Relaxed structures: Y2GeCl2

In a sheet of Y2GeCl2, one Cl atom in 14 was replaced by S or Br. All runs used one cell of 35 atoms, in which the atoms and the in-plane lattice relaxed.

A sheet of Y2GeCl2, relaxed in r2SCAN:
35
Lattice="8.1545 7.062 0 -10.1931 3.531 0 0 0 19.3642" pbc="T T F"
Cl -4.077 2.354 6.506
Cl 0 2.354 6.506
Cl -6.116 5.885 6.506
Cl -2.039 5.885 6.506
Cl 2.039 5.885 6.506
Cl 6.116 5.885 6.506
Cl 0 9.416 6.506
Y -2.039 1.177 8.07
Y -8.154 4.708 8.07
Y -4.077 4.708 8.07
Y 0 4.708 8.07
Y 4.077 4.708 8.07
Y -2.039 8.239 8.07
Y 2.039 8.239 8.07
Ge 0 0 9.682
Ge -6.116 3.531 9.682
Ge -2.039 3.531 9.682
Ge 2.039 3.531 9.682
Ge -4.077 7.062 9.682
Ge 0 7.062 9.682
Ge 4.077 7.062 9.682
Y -4.077 2.354 11.294
Y 0 2.354 11.294
Y -6.116 5.885 11.294
Y -2.039 5.885 11.294
Y 2.039 5.885 11.294
Y 6.116 5.885 11.294
Y 0 9.416 11.294
Cl -2.039 1.177 12.858
Cl -8.154 4.708 12.858
Cl -4.077 4.708 12.858
Cl 0 4.708 12.858
Cl 4.077 4.708 12.858
Cl -2.039 8.239 12.858
Cl 2.039 8.239 12.858

A sheet of Y2GeCl2, relaxed in PBEsol:
35
Lattice="8.0195 6.9451 0 -10.0244 3.4725 0 0 0 19.3642" pbc="T T F"
Cl -4.01 2.315 6.519
Cl 0 2.315 6.519
Cl -6.015 5.788 6.519
Cl -2.005 5.788 6.519
Cl 2.005 5.788 6.519
Cl 6.015 5.788 6.519
Cl 0 9.26 6.519
Y -2.005 1.158 8.062
Y -8.019 4.63 8.062
Y -4.01 4.63 8.062
Y 0 4.63 8.062
Y 4.01 4.63 8.062
Y -2.005 8.103 8.062
Y 2.005 8.103 8.062
Ge 0 0 9.682
Ge -6.015 3.473 9.682
Ge -2.005 3.473 9.682
Ge 2.005 3.473 9.682
Ge -4.01 6.945 9.682
Ge 0 6.945 9.682
Ge 4.01 6.945 9.682
Y -4.01 2.315 11.302
Y 0 2.315 11.302
Y -6.015 5.788 11.302
Y -2.005 5.788 11.302
Y 2.005 5.788 11.302
Y 6.015 5.788 11.302
Y 0 9.26 11.302
Cl -2.005 1.158 12.845
Cl -8.019 4.63 12.845
Cl -4.01 4.63 12.845
Cl 0 4.63 12.845
Cl 4.01 4.63 12.845
Cl -2.005 8.103 12.845
Cl 2.005 8.103 12.845

A sheet of Y2GeCl2, relaxed in HSEsol:
35
Lattice="8.081 6.9983 0 -10.1012 3.4992 0 0 0 19.3642" pbc="T T F"
Cl -4.04 2.333 6.544
Cl 0 2.333 6.544
Cl -6.061 5.832 6.544
Cl -2.02 5.832 6.544
Cl 2.02 5.832 6.544
Cl 6.061 5.832 6.544
Cl 0 9.331 6.544
Y -2.02 1.166 8.082
Y -8.081 4.666 8.082
Y -4.04 4.666 8.082
Y 0 4.666 8.082
Y 4.04 4.666 8.082
Y -2.02 8.165 8.082
Y 2.02 8.165 8.082
Ge 0 0 9.682
Ge -6.061 3.499 9.682
Ge -2.02 3.499 9.682
Ge 2.02 3.499 9.682
Ge -4.04 6.998 9.682
Ge 0 6.998 9.682
Ge 4.04 6.998 9.682
Y -4.04 2.333 11.282
Y 0 2.333 11.282
Y -6.061 5.832 11.282
Y -2.02 5.832 11.282
Y 2.02 5.832 11.282
Y 6.061 5.832 11.282
Y 0 9.331 11.282
Cl -2.02 1.166 12.82
Cl -8.081 4.666 12.82
Cl -4.04 4.666 12.82
Cl 0 4.666 12.82
Cl 4.04 4.666 12.82
Cl -2.02 8.165 12.82
Cl 2.02 8.165 12.82

A sheet of Y2GeCl2, relaxed in HSE06:
35
Lattice="8.1669 7.0727 0 -10.2086 3.5364 0 0 0 19.3642" pbc="T T F"
Cl -4.083 2.358 6.52
Cl 0 2.358 6.52
Cl -6.125 5.894 6.52
Cl -2.042 5.894 6.52
Cl 2.042 5.894 6.52
Cl 6.125 5.894 6.52
Cl 0 9.43 6.52
Y -2.042 1.179 8.076
Y -8.167 4.715 8.076
Y -4.083 4.715 8.076
Y 0 4.715 8.076
Y 4.083 4.715 8.076
Y -2.042 8.252 8.076
Y 2.042 8.252 8.076
Ge 0 0 9.682
Ge -6.125 3.536 9.682
Ge -2.042 3.536 9.682
Ge 2.042 3.536 9.682
Ge -4.083 7.073 9.682
Ge 0 7.073 9.682
Ge 4.083 7.073 9.682
Y -4.083 2.358 11.288
Y 0 2.358 11.288
Y -6.125 5.894 11.288
Y -2.042 5.894 11.288
Y 2.042 5.894 11.288
Y 6.125 5.894 11.288
Y 0 9.43 11.288
Cl -2.042 1.179 12.844
Cl -8.167 4.715 12.844
Cl -4.083 4.715 12.844
Cl 0 4.715 12.844
Cl 4.083 4.715 12.844
Cl -2.042 8.252 12.844
Cl 2.042 8.252 12.844

S substituting for Cl in a sheet of Y2GeCl2, 1 in 14, relaxed in r2SCAN:
35
Lattice="8.1201 7.0323 0 -10.1502 3.5161 0 0 0 19.3642" pbc="T T F"
Cl -4.095 2.359 6.494
Cl 6.087 5.826 6.496
Cl -6.059 5.875 6.496
Cl -2.058 5.879 6.496
Cl 2.061 5.883 6.494
Cl 0.004 9.339 6.494
S 0 2.344 6.557
Y -1.958 1.213 7.957
Y 0 4.605 7.957
Y -8.192 4.73 7.957
Y -4.071 4.687 8.052
Y 4.065 4.698 8.052
Y -2.024 8.195 8.052
Y 2.03 8.204 8.051
Ge -6.11 3.525 9.681
Ge -2.039 3.521 9.696
Ge 2.039 3.521 9.696
Ge -4.06 7.032 9.698
Ge 0.002 7.011 9.681
Ge 4.078 7.045 9.681
Ge -2.03 10.538 9.696
Y 0 2.344 11.319
Y -4.069 2.355 11.314
Y -6.099 5.861 11.324
Y -2.026 5.852 11.324
Y 2.044 5.862 11.314
Y 6.095 5.867 11.324
Y -0.006 9.363 11.314
Cl -2.036 1.181 12.879
Cl -8.125 4.679 12.879
Cl -4.07 4.696 12.894
Cl 0.01 4.688 12.879
Cl 4.072 4.693 12.894
Cl -2.032 8.192 12.894
Cl 2.03 8.204 12.887

S substituting for Cl in a sheet of Y2GeCl2, 1 in 14, relaxed in PBEsol:
35
Lattice="7.994 6.923 0 -9.9925 3.4615 0 0 0 19.3642" pbc="T T F"
Cl -4.031 2.322 6.511
Cl 5.993 5.736 6.512
Cl -5.965 5.784 6.512
Cl -2.026 5.788 6.512
Cl 2.028 5.792 6.511
Cl 0.004 9.194 6.511
S 0 2.308 6.565
Y -1.935 1.191 7.959
Y 0 4.542 7.959
Y -8.058 4.652 7.959
Y -4.007 4.615 8.05
Y 4.002 4.624 8.05
Y -1.993 8.068 8.05
Y 1.998 8.077 8.052
Ge -6.018 3.473 9.681
Ge -2.003 3.465 9.693
Ge 2.004 3.464 9.693
Ge -3.997 6.923 9.698
Ge 0.001 6.898 9.681
Ge 4.018 6.936 9.681
Ge -1.999 10.378 9.693
Y -4.008 2.323 11.317
Y 0 2.308 11.325
Y -6.005 5.773 11.329
Y -1.996 5.759 11.329
Y 2.017 5.771 11.317
Y 6.003 5.776 11.329
Y -0.008 9.214 11.317
Cl -2.007 1.164 12.861
Cl -7.999 4.602 12.861
Cl -4.009 4.625 12.878
Cl 0.014 4.618 12.861
Cl 4.011 4.621 12.878
Cl -2.001 8.062 12.878
Cl 1.998 8.077 12.868

S substituting for Cl in a sheet of Y2GeCl2, 1 in 14, relaxed in HSE06:
35
Lattice="8.1269 7.0381 0 -10.1586 3.519 0 0 0 19.3642" pbc="T T F"
Cl -4.099 2.362 6.506
Cl 6.094 5.83 6.508
Cl -6.064 5.882 6.508
Cl -2.061 5.883 6.508
Cl 2.064 5.887 6.506
Cl 0.003 9.345 6.506
S 0 2.346 6.568
Y -1.956 1.217 7.959
Y 0 4.605 7.959
Y -8.202 4.736 7.959
Y -4.075 4.692 8.055
Y 4.069 4.702 8.055
Y -2.025 8.201 8.055
Y 2.032 8.211 8.054
Ge -6.118 3.53 9.68
Ge -2.041 3.525 9.696
Ge 2.041 3.524 9.696
Ge -4.063 7.038 9.699
Ge 0.002 7.013 9.68
Ge 4.084 7.053 9.68
Ge -2.032 10.547 9.696
Y 0 2.346 11.316
Y -4.074 2.359 11.31
Y -6.104 5.866 11.322
Y -2.028 5.857 11.322
Y 2.048 5.868 11.31
Y 6.101 5.872 11.322
Y -0.006 9.369 11.31
Cl -2.038 1.183 12.867
Cl -8.132 4.682 12.867
Cl -4.074 4.7 12.883
Cl 0.012 4.693 12.867
Cl 4.076 4.698 12.883
Cl -2.033 8.198 12.883
Cl 2.032 8.211 12.875

Br substituting for Cl in a sheet of Y2GeCl2, 1 in 14, relaxed in r2SCAN:
35
Lattice="8.1626 7.069 0 -10.2033 3.5345 0 0 0 19.3642" pbc="T T F"
Br 0 2.356 6.298
Cl -4.093 2.355 6.517
Cl -6.11 5.889 6.515
Cl -2.045 5.902 6.515
Cl 2.045 5.902 6.517
Cl 6.114 5.882 6.515
Cl 0.007 9.416 6.517
Y -2.06 1.167 8.078
Y -8.143 4.702 8.078
Y -4.077 4.713 8.077
Y 0 4.735 8.078
Y 4.079 4.709 8.077
Y 2.041 8.247 8.082
Y -2.043 8.251 8.077
Ge 0 0.004 9.681
Ge -6.116 3.534 9.693
Ge -2.037 3.533 9.681
Ge 2.037 3.533 9.681
Ge -4.081 7.069 9.69
Ge -0.002 7.074 9.693
Ge 4.078 7.065 9.693
Y -4.077 2.354 11.301
Y 0 2.356 11.292
Y -6.122 5.893 11.299
Y -2.042 5.89 11.299
Y 2.037 5.888 11.301
Y 6.124 5.89 11.299
Y -0.001 9.43 11.301
Cl -2.037 1.177 12.861
Cl -8.164 4.716 12.861
Cl -4.08 4.711 12.861
Cl -0.003 4.71 12.861
Cl 4.08 4.713 12.861
Cl -2.04 8.249 12.861
Cl 2.041 8.247 12.86

Br substituting for Cl in a sheet of Y2GeCl2, 1 in 14, relaxed in PBEsol:
35
Lattice="8.0276 6.9521 0 -10.0345 3.4761 0 0 0 19.3642" pbc="T T F"
Br 0 2.317 6.316
Cl -4.024 2.316 6.53
Cl -6.01 5.791 6.528
Cl -2.01 5.804 6.528
Cl 2.01 5.803 6.53
Cl 6.013 5.785 6.528
Cl 0.006 9.262 6.53
Y -2.026 1.147 8.071
Y -8.008 4.624 8.071
Y -4.009 4.634 8.069
Y 4.011 4.631 8.069
Y -0.001 4.657 8.071
Y -2.009 8.115 8.069
Y 2.007 8.111 8.074
Ge 0 0.004 9.682
Ge -6.014 3.475 9.693
Ge -2.003 3.474 9.682
Ge 2.003 3.474 9.682
Ge 4.009 6.947 9.693
Ge -4.014 6.952 9.689
Ge -0.002 6.959 9.693
Y -4.009 2.314 11.309
Y 0 2.317 11.301
Y -6.021 5.795 11.306
Y -2.008 5.792 11.306
Y 2.002 5.791 11.309
Y 6.022 5.793 11.306
Y 0 9.275 11.309
Cl -2.003 1.157 12.849
Cl -8.028 4.639 12.849
Cl -4.013 4.633 12.847
Cl -0.003 4.632 12.849
Cl 4.012 4.635 12.847
Cl -2.006 8.112 12.847
Cl 2.007 8.111 12.847

Br substituting for Cl in a sheet of Y2GeCl2, 1 in 14, relaxed in HSEsol:
35
Lattice="8.0886 7.005 0 -10.1108 3.5025 0 0 0 19.3642" pbc="T T F"
Br 0 2.335 6.34
Cl -4.055 2.333 6.555
Cl -6.056 5.835 6.553
Cl -2.026 5.848 6.553
Cl 2.026 5.847 6.555
Cl 6.059 5.829 6.553
Cl 0.006 9.332 6.555
Y -2.042 1.156 8.09
Y -8.069 4.659 8.09
Y -4.04 4.67 8.088
Y 0 4.693 8.09
Y 4.042 4.666 8.088
Y -2.024 8.176 8.088
Y 2.022 8.172 8.093
Ge 0 0.004 9.682
Ge -6.06 3.501 9.693
Ge -2.019 3.5 9.682
Ge 2.019 3.501 9.682
Ge -4.044 7.005 9.689
Ge -0.002 7.011 9.693
Ge 4.04 7 9.693
Y -4.039 2.332 11.29
Y 0 2.335 11.281
Y -6.067 5.84 11.286
Y -2.024 5.836 11.286
Y 2.017 5.834 11.29
Y 6.068 5.837 11.286
Y 0 9.346 11.29
Cl -2.018 1.166 12.824
Cl -8.089 4.674 12.824
Cl -4.043 4.668 12.822
Cl -0.003 4.668 12.824
Cl 4.043 4.67 12.822
Cl -2.021 8.174 12.822
Cl 2.022 8.172 12.823

Br substituting for Cl in a sheet of Y2GeCl2, 1 in 14, relaxed in HSE06:
35
Lattice="8.1749 7.0797 0 -10.2186 3.5398 0 0 0 19.3642" pbc="T T F"
Br 0 2.36 6.312
Cl -4.099 2.358 6.531
Cl -6.119 5.897 6.529
Cl -2.048 5.911 6.529
Cl 2.048 5.91 6.531
Cl 6.123 5.89 6.529
Cl 0.007 9.43 6.531
Y -2.063 1.168 8.084
Y -8.155 4.709 8.084
Y -4.083 4.72 8.082
Y 0 4.743 8.084
Y 4.085 4.716 8.082
Y -2.046 8.263 8.082
Y 2.044 8.26 8.087
Ge 0 0.004 9.681
Ge -6.125 3.539 9.694
Ge -2.04 3.538 9.681
Ge 2.04 3.538 9.681
Ge -4.087 7.08 9.69
Ge -0.002 7.085 9.694
Ge 4.083 7.075 9.694
Y -4.083 2.358 11.296
Y 0 2.36 11.286
Y -6.132 5.902 11.293
Y -2.045 5.898 11.293
Y 2.039 5.897 11.296
Y 6.133 5.899 11.293
Y -0.001 9.445 11.296
Cl -2.04 1.179 12.848
Cl -8.176 4.723 12.848
Cl -4.086 4.718 12.847
Cl -0.003 4.717 12.848
Cl 4.086 4.72 12.847
Cl -2.043 8.261 12.847
Cl 2.044 8.26 12.847
